Relaxed structures: Ir2PtPdSi4

One point defect at a time was put into Ir2PtPdSi4: Pt-on-Pd antisite; Pt vacancy; Pd interstitial. The perfect cell has 32 atoms. Its lattice was held, and the atoms relaxed.

Ir2PtPdSi4 (Pm), relaxed in PBEsol (VASP):
{"group": "Pm", "cell": {"a": 5.422, "b": 3.524, "c": 6.027, "beta": 90.1}, "sites": [["Ir", "1a", 0.0021, 0, 0.8024], ["Ir", "1b", 0.4993, 0.5, 0.2988], ["Pd", "1a", 0.5038, 0, 0.6945], ["Pt", "1b", 0.998, 0.5, 0.1995], ["Si", "1a", 0.1824, 0, 0.4237], ["Si", "1a", 0.6764, 0, 0.0795], ["Si", "1b", 0.3132, 0.5, 0.9201], ["Si", "1b", 0.8248, 0.5, 0.5816]]}

A neutral Pt-on-Pd antisite in Ir2PtPdSi4 (Pm), 32-atom cell, relaxed in PBEsol (VASP):
32
Lattice="-5.4163 0 -6.0221 5.4267 0 -6.0323 5.4215 -7.0478 -0.0051" pbc="T T T"
Ir 2.717 -5.265 -10.253
Ir 2.717 -1.786 -10.257
Si 0.99 -3.526 -9.503
Si 1 0 -9.506
Si 4.48 -5.289 -8.554
Si 4.477 -1.762 -8.556
Si -0.942 -1.759 -8.549
Pd 2.742 -3.544 -7.873
Pd -2.692 0 -7.862
Pt 2.727 0 -7.849
Ir 0.023 -3.524 -7.222
Ir 5.444 -3.524 -7.227
Ir -0.004 0 -7.224
Si 1.701 -5.289 -6.508
Si 7.14 -5.272 -6.513
Si 1.719 -1.775 -6.508
Si -1.741 -3.523 -5.559
Si 3.68 -3.524 -5.564
Si -1.756 0 -5.534
Si 3.657 0 -5.531
Pt -0.007 -5.291 -4.826
Pt 5.417 -5.294 -4.834
Pt -0.004 -1.754 -4.829
Pt 5.415 -1.757 -4.831
Ir 2.712 -5.262 -4.23
Ir 2.711 -1.783 -4.226
Si 0.985 -3.521 -3.476
Si 1.001 0 -3.479
Si 4.472 -5.286 -2.529
Pd 2.736 -3.504 -1.846
Ir 0.013 0 -1.193
Si 1.696 -1.758 -0.481

A neutral Pt vacancy in Ir2PtPdSi4 (Pm), 32-atom cell, relaxed in PBEsol (VASP):
31
Lattice="-5.4163 0 -6.0221 5.4267 0 -6.0323 5.4215 -7.0478 -0.0051" pbc="T T T"
Ir 2.736 -5.286 -10.263
Ir 2.748 -1.81 -10.257
Si 6.494 -7.005 -9.555
Si 0.975 -3.508 -9.517
Si 4.391 -5.286 -8.622
Si 4.499 -1.776 -8.508
Si -0.923 -1.748 -8.503
Pd 2.745 -0.041 -7.864
Pd 2.716 -7.025 -7.849
Pd 2.716 -3.547 -7.849
Ir 5.436 -6.951 -7.281
Ir 5.436 -3.62 -7.281
Ir 0.018 -3.614 -7.218
Si 7.17 -5.286 -6.505
Si 1.688 -1.767 -6.522
Si 1.545 -5.286 -6.321
Si 3.669 -3.509 -5.553
Si 9.166 -6.984 -5.531
Si -1.677 -3.587 -5.521
Si -1.753 -0.015 -5.548
Pt 5.385 -5.286 -4.854
Pt 0.016 -1.849 -4.831
Pt 5.438 -1.674 -4.836
Ir 2.621 -5.286 -4.194
Ir 2.743 -1.714 -4.23
Si 1.067 -3.566 -3.522
Si 0.969 -0.016 -3.49
Si 4.452 -5.286 -2.577
Pd 2.74 -3.483 -1.837
Ir 5.434 -6.957 -1.196
Si 1.682 -1.756 -0.495

A neutral Pd interstitial in Ir2PtPdSi4 (Pm), 32-atom cell, relaxed in PBEsol (VASP):
33
Lattice="-5.4163 0 -6.0221 5.4267 0 -6.0323 5.4215 -7.0478 -0.0051" pbc="T T T"
Ir 2.877 -5.232 -10.365
Ir 2.741 -1.68 -10.242
Si 6.439 -6.989 -9.498
Si 1.071 -3.258 -9.544
Si -0.917 -1.712 -8.587
Pd 1.118 -5.232 -8.479
Si 4.555 -5.232 -8.508
Pd 8.179 -7.04 -7.881
Pd 2.853 -3.363 -7.826
Pd -2.568 -0.055 -7.821
Ir 5.507 -3.395 -7.225
Ir 0.086 -0.022 -7.22
Ir 0.028 -3.275 -7.12
Si 7.133 -5.232 -6.568
Si 1.787 -1.707 -6.455
Si -3.635 -1.71 -6.45
Si 1.862 -5.232 -6.348
Si 9.125 -7.012 -5.556
Si 3.771 -6.959 -5.524
Si -1.718 -3.453 -5.546
Si 3.771 -3.506 -5.524
Pt 5.491 -5.232 -4.909
Pt 0.099 -5.232 -4.813
Pt -0.003 -1.735 -4.835
Pt 5.418 -1.682 -4.84
Ir 2.796 -5.232 -4.154
Ir 2.736 -1.738 -4.215
Si 1.012 -3.476 -3.466
Si 1.066 -0.159 -3.517
Si -0.923 -1.705 -2.56
Si 4.274 -5.232 -2.276
Pd 2.753 -3.425 -1.848
Ir 0.023 -0.142 -1.093
